Zn6SeTe5 (P-3m1)

The starting structure is that of ZnTe (Fm-3m), with 1/6 of the Te replaced by Se in one ordered arrangement.

Quantum ESPRESSO relaxed the cell in PBEsol, with GBRV 1.5 ultrasoft PBEsol pseudopotentials, cutoffs of 45 Ry for the orbitals and 360 Ry for the density, and Gaussian smearing of 0.1 eV. A copy was also relaxed with the machine-learned potential PET-MAD-S 1.6.

Computing times, on virtual CPUs of a shared server
Method | k-points | One run
PBEsol (Quantum ESPRESSO) | 9×9×2 | 2.2 min on 8 CPUs
HSE06 (VASP) | 5×5×1 | not given
PET-MAD-S 1.6 | n/a | under 1 s on 1 CPU
One run is the wall time to compute the 12-atom cell from scratch, at fixed geometry with those k-points, plus any analysis of its bands, orbitals and charges, which differs between methods.

A machine-learned potential finds that this structure, once disturbed, distorts and gains at least 108 meV per atom. The density of states is a broadened average over interpolated bands, and can be 20% or more from the value at the Fermi level itself.

The crystal is trigonal (P-3m1). Its primitive cell in fractional coordinates:
a, b, c = 3.929, 3.929, 19.625 Å; α, β, γ = 90°, 90°, 120°
Zn 0.3333 0.6667 0.415
Zn 0 0 0.244
Zn 0.6667 0.3333 0.0731
Zn 0.3333 0.6667 0.9269
Zn 0 0 0.756
Zn 0.6667 0.3333 0.585
Se 0 0 0
Te 0.6667 0.3333 0.3303
Te 0.3333 0.6667 0.1608
Te 0.6667 0.3333 0.8392
Te 0.3333 0.6667 0.6697
Te 0 0 0.5

Formation energy (eV/atom): PBEsol gives −0.192, PET-MAD-S 1.6 gives −0.294
Volume per atom (Å³): PBEsol gives 21.86, PET-MAD-S 1.6 gives 22.68
Density of states within 0.4 eV of E_F (states/eV per atom): PBEsol gives 0.36

It has no band gap in PBEsol, and the states at the Fermi level are mainly Te p.

At 0 K, PET-MAD-S 1.6 finds it unstable, with imaginary vibration at the zone centre (down to 71i cm⁻¹).